Relaxed structures: BaCl2

One point defect at a time was put into BaCl2: Cl vacancy (3-fold site); Cl vacancy (12-fold site); Ba vacancy. The perfect cell has 24 atoms. Its lattice was held, and the atoms relaxed.

BaCl2 (Pnma), relaxed in r2SCAN (VASP):
{"group": "Pnma", "cell": {"a": 7.894, "b": 4.744, "c": 9.465}, "sites": [["Ba", "4c", 0.2488, 0.25, 0.1176], ["Cl", "4c", 0.0285, 0.25, 0.8303], ["Cl", "4c", 0.1429, 0.25, 0.4302]]}

A neutral Cl vacancy (3-fold site) in BaCl2 (Pnma), 24-atom cell, spin-polarized, relaxed in r2SCAN (VASP):
23
Lattice="-7.8939 4.7442 0 7.8939 4.7442 0 0 -4.7442 -9.4648" pbc="T T T"
Cl -5.112 -1.166 -8.789
Cl 2.782 -1.206 -8.789
Ba -1.982 -1.168 -8.361
Ba -1.982 3.541 -8.361
Cl 0.212 1.186 -7.867
Cl -3.706 1.186 -6.338
Cl 4.183 1.186 -6.347
Ba 2.011 -1.169 -5.818
Ba 2.011 3.541 -5.818
Cl -1.106 -1.204 -5.418
Cl -1.106 3.576 -5.418
Cl 1.123 1.186 -4.058
Cl 1.15 5.93 -4.073
Ba -1.98 1.186 -3.631
Ba -1.964 5.93 -3.614
Cl -4.152 3.554 -3.121
Cl 3.742 3.562 -3.121
Cl -0.238 3.573 -1.62
Cl -0.238 8.288 -1.62
Ba 1.935 1.186 -1.105
Ba 1.962 5.93 -1.103
Cl -2.844 5.93 -0.671
Cl 5.071 5.93 -0.657

A neutral Cl vacancy (3-fold site) in BaCl2 (Pnma), 24-atom cell, spin-polarized, relaxed in PBEsol (Quantum ESPRESSO):
23
Lattice="-7.7817 4.6862 0 7.7817 4.6862 0 0 -4.6862 -9.3592" pbc="T T T"
Cl 2.741 -1.199 -8.691
Cl -5.041 -1.145 -8.691
Ba -1.957 -1.149 -8.267
Ba -1.957 3.492 -8.267
Cl 0.21 1.172 -7.777
Cl -3.649 1.172 -6.27
Cl 4.132 1.172 -6.285
Ba 1.988 -1.158 -5.753
Ba 1.988 3.501 -5.753
Cl -1.087 -1.186 -5.359
Cl -1.087 3.529 -5.359
Cl 1.101 1.172 -4.02
Cl 1.13 5.858 -4.02
Ba -1.958 1.172 -3.586
Ba -1.942 5.858 -3.584
Cl -4.095 3.515 -3.085
Cl 3.687 3.515 -3.085
Cl -0.234 3.517 -1.59
Cl -0.234 8.198 -1.59
Ba 1.916 1.172 -1.11
Ba 1.924 5.858 -1.081
Cl -2.799 5.858 -0.671
Cl 4.996 5.858 -0.645

A neutral Cl vacancy (12-fold site) in BaCl2 (Pnma), 24-atom cell, spin-polarized, relaxed in r2SCAN (VASP):
23
Lattice="-7.8939 4.7442 0 7.8939 4.7442 0 0 -4.7442 -9.4648" pbc="T T T"
Cl -5.117 -1.186 -8.798
Ba -2.006 -1.186 -8.348
Ba -2.004 3.558 -8.331
Cl 0.261 -3.456 -7.857
Cl 0.261 1.084 -7.857
Cl -3.716 1.221 -6.386
Cl 4.177 1.151 -6.386
Ba 1.965 -1.186 -5.964
Ba 2.006 3.558 -5.813
Cl -1.164 -1.186 -5.388
Cl -1.083 3.558 -5.406
Cl 1.153 1.158 -4.067
Cl 1.153 5.958 -4.067
Ba -1.968 1.196 -3.606
Ba -1.968 5.92 -3.606
Cl -4.117 3.558 -3.176
Cl 3.721 3.558 -3.107
Cl -0.257 3.558 -1.613
Cl -0.239 8.302 -1.566
Ba 1.969 1.245 -1.08
Ba 1.969 5.872 -1.08
Cl 5.038 5.9 -0.636
Cl -2.856 5.96 -0.636

A neutral Cl vacancy (12-fold site) in BaCl2 (Pnma), 24-atom cell, spin-polarized, relaxed in PBEsol (Quantum ESPRESSO):
23
Lattice="-7.7817 4.6862 0 7.7817 4.6862 0 0 -4.6862 -9.3592" pbc="T T T"
Cl -5.041 -1.172 -8.7
Ba -1.968 -1.172 -8.262
Ba -1.957 3.515 -8.229
Cl 0.27 -3.408 -7.771
Cl 0.27 1.065 -7.771
Cl 4.125 1.127 -6.313
Cl -3.657 1.216 -6.313
Ba 1.938 -1.172 -5.898
Ba 1.991 3.515 -5.746
Cl -1.151 -1.172 -5.331
Cl -1.058 3.515 -5.337
Cl 1.13 1.141 -4.027
Cl 1.13 5.888 -4.027
Ba -1.951 1.181 -3.564
Ba -1.951 5.848 -3.564
Cl -4.071 3.515 -3.136
Cl 3.658 3.515 -3.061
Cl -0.254 3.515 -1.595
Cl -0.239 8.201 -1.551
Ba 1.933 1.222 -1.078
Ba 1.933 5.807 -1.078
Cl 4.961 5.821 -0.625
Cl -2.821 5.895 -0.625

A neutral Ba vacancy in BaCl2 (Pnma), 24-atom cell, relaxed in r2SCAN (VASP):
23
Lattice="-7.8939 4.7442 0 7.8939 4.7442 0 0 -4.7442 -9.4648" pbc="T T T"
Cl 3.037 1.186 -9.397
Cl -4.892 -1.302 -9.098
Cl 3.002 -1.07 -9.098
Ba -1.782 -1.149 -8.24
Ba -1.782 3.522 -8.24
Cl 0.498 -3.558 -7.926
Cl 0.201 1.186 -7.673
Cl -3.63 1.186 -6.51
Cl 4.419 1.186 -6.428
Ba 2.095 -1.172 -5.85
Ba 2.095 3.545 -5.85
Cl -0.997 -1.231 -5.33
Cl -0.997 3.603 -5.33
Cl 1.082 1.186 -4.211
Cl 1.471 5.93 -4.036
Ba -2.131 1.186 -3.644
Ba -1.603 5.93 -3.415
Cl 3.894 3.295 -3.263
Cl -4 3.821 -3.263
Cl -0.61 3.082 -1.588
Cl 7.284 4.034 -1.588
Ba 2.035 1.186 -1.415
Cl -2.753 5.93 -0.534

A neutral Ba vacancy in BaCl2 (Pnma), 24-atom cell, relaxed in PBEsol (Quantum ESPRESSO):
23
Lattice="-7.7817 4.6862 0 7.7817 4.6862 0 0 -4.6862 -9.3592" pbc="T T T"
Cl 2.987 1.172 -9.266
Cl -4.82 -1.271 -8.983
Cl 2.961 -1.072 -8.983
Ba -1.755 -1.139 -8.148
Ba -1.755 3.482 -8.148
Cl 0.489 -3.515 -7.845
Cl 0.193 1.172 -7.576
Cl -3.571 1.172 -6.444
Cl 4.37 1.172 -6.347
Ba 2.073 -1.157 -5.792
Ba 2.073 3.5 -5.792
Cl -0.978 -1.214 -5.268
Cl -0.978 3.557 -5.268
Cl 1.055 1.172 -4.171
Cl 1.458 5.858 -4.001
Ba -2.103 1.172 -3.608
Ba -1.583 5.858 -3.381
Cl 3.834 3.249 -3.228
Cl -3.948 3.78 -3.228
Cl -0.606 3.043 -1.579
Cl 7.176 3.986 -1.579
Ba 2 1.172 -1.405
Cl -2.721 5.858 -0.529
